Relaxed structures: SiO2

In SiO2, one Si atom in 8 was replaced by Ge or Sb. All runs used one cell of 24 atoms, in which the atoms and the lattice relaxed.

Ge substituting for Si in SiO2 (P41212), 1 in 8, relaxed in PBEsol (VASP):
{"group": "C2", "cell": {"a": 15.727, "b": 7.121, "c": 7.125, "beta": 116.8}, "sites": [["Ge", "2a", 0, 0.951, 0], ["O", "4c", 0.0312, 0.3138, 0.3562], ["O", "4c", 0.0323, 0.8076, 0.8457], ["O", "4c", 0.0914, 0.574, 0.649], ["O", "4c", 0.0987, 0.0842, 0.1612], ["O", "4c", 0.1598, 0.4328, 0.2389], ["O", "4c", 0.1631, 0.9168, 0.727], ["O", "4c", 0.2121, 0.1931, 0.5514], ["O", "4c", 0.2132, 0.6765, 0.0371], ["Si", "2b", 0, 0.447, 0.5], ["Si", "4c", 0.1251, 0.2557, 0.3293], ["Si", "4c", 0.1256, 0.7446, 0.8186], ["Si", "4c", 0.2496, 0.5518, 0.2493]]}

Sb substituting for Si in SiO2 (P41212), 1 in 8, spin-polarized, relaxed in PBEsol (VASP):
{"group": "C2", "cell": {"a": 16.2, "b": 6.971, "c": 7.342, "beta": 114.61}, "sites": [["O", "4c", 0.0388, 0.3137, 0.3727], ["O", "4c", 0.0413, 0.8206, 0.8666], ["O", "4c", 0.0841, 0.5776, 0.6509], ["O", "4c", 0.1207, 0.0596, 0.2356], ["O", "4c", 0.1676, 0.4317, 0.2696], ["O", "4c", 0.1692, 0.9095, 0.7403], ["O", "4c", 0.2052, 0.6469, 0.0196], ["O", "4c", 0.2134, 0.216, 0.5934], ["Sb", "2a", 0, 0.0103, 0], ["Si", "2b", 0, 0.45, 0.5], ["Si", "4c", 0.1255, 0.7404, 0.8233], ["Si", "4c", 0.1361, 0.2553, 0.3698], ["Si", "4c", 0.2472, 0.5485, 0.2387]]}
